Relaxed structures: Sb2OSe2

In Sb2OSe2, every Se atom was replaced by S or Te. Each began in the structure of Sb2OSe2, and the atoms and the lattice relaxed within its symmetry.

Sb2OTe2 (P4/nmm), held on the lattice of Sb2OSe2, relaxed in PBE+D3(BJ) (VASP):
{"group": "P4/nmm", "origin": 2, "cell": {"a": 3.939, "c": 14.031}, "sites": [["O", "2b", 0.25, 0.75, 0.5], ["Sb", "2c", 0.25, 0.25, 0.4166], ["Sb", "2c", 0.25, 0.25, 0.8787], ["Te", "2c", 0.25, 0.25, 0.1074], ["Te", "2c", 0.25, 0.25, 0.6843]]}
